Relaxed structures: SrRuO3

Hydrostatic pressure was applied to SrRuO3. The atoms and the lattice relaxed at each pressure.

SrRuO3 (Pm-3m), at 7.5 GPa, spin-polarized, relaxed in PBEsol (Quantum ESPRESSO):
{"group": "Pm-3m", "cell": {"a": 3.86}, "sites": [["O", "3d", 0, 0, 0.5], ["Ru", "1a", 0, 0, 0], ["Sr", "1b", 0.5, 0.5, 0.5]]}
